Pb6Zn4Se4TeS5 (Pm)

This crystal was derived from Pb3Sn2Se2Te3 (R3m; itself made from PbTe by substitution) by replacing 83.3% of the Te by S in an ordered pattern, then replacing Sn by Zn.

r2SCAN: meta-GGA DFT (VASP), gave the structure
HSE06: hybrid DFT (VASP), at the r2SCAN geometry

Computing times, on virtual CPUs of a shared Intel Xeon server
Method | k-points | One run
r2SCAN (VASP) | 5×3×1 | not given
r2SCAN (GPAW) | 5×3×1 | 84 min on 8 CPUs
HSE06 (VASP) | 3×2×1 | not given
One run is the wall time to compute the 20-atom cell from scratch, at fixed geometry with those k-points, plus any analysis of its bands, orbitals and charges, which differs between methods.

An atom moved by 1.7 Å as the cell relaxed, so its bonds may not be those that it was built with. Spin-orbit coupling is left out of the properties listed below, though the crystal holds Pb and Te. The formation energy's elemental references include the S8 molecule.

Property | r2SCAN | HSE06
Band gap (eV) | 0.98 | 1.22
Formation energy (eV/atom) | −0.668 | n/a
Volume per atom (Å³) | 26.39 | n/a
Harmonic-mean electron mass (m_e) | 0.234 | n/a

In r2SCAN the gap is nearly direct; the valence edge is mainly S p, Se p and Pb s. PBEsol in the program VASP disagrees on the band gap, giving 0.45 eV. Local-orbital PBEsol in the program GPAW disagrees on the band gap, giving 0.67 eV. mBJ in the program VASP has no result, as it failed a test of convergence.

At 0 K, the machine-learned potential PET-MAD-S 1.6 finds no imaginary vibration in a supercell of 40 atoms.

The crystal is monoclinic (Pm). Its primitive cell in POSCAR format:
Pb6Zn4Se4TeS5
1.0
-2.0587 -3.5659 0
-6.1546 3.5534 -0.4932
1.0688 -0.6171 -17.9512
Se Zn S Te Pb
4 4 5 1 6
Direct
0.5 0.7758 0.2055
0 0.2879 0.2019
0.5 0.1162 0.781
0 0.6169 0.7823
0 0.3128 0.3383
0.5 0.7612 0.3419
0.5 0.1153 0.527
0 0.6145 0.5165
0 0.951 0.9913
0.5 0.4473 0.9928
0 0.6198 0.3842
0 0.287 0.5649
0.5 0.7766 0.5591
0.5 0.1183 0.3827
0 0.6188 0.114
0.5 0.1132 0.1166
0 0.9483 0.6915
0.5 0.4526 0.6896
0 0.2838 0.9096
0.5 0.7825 0.9094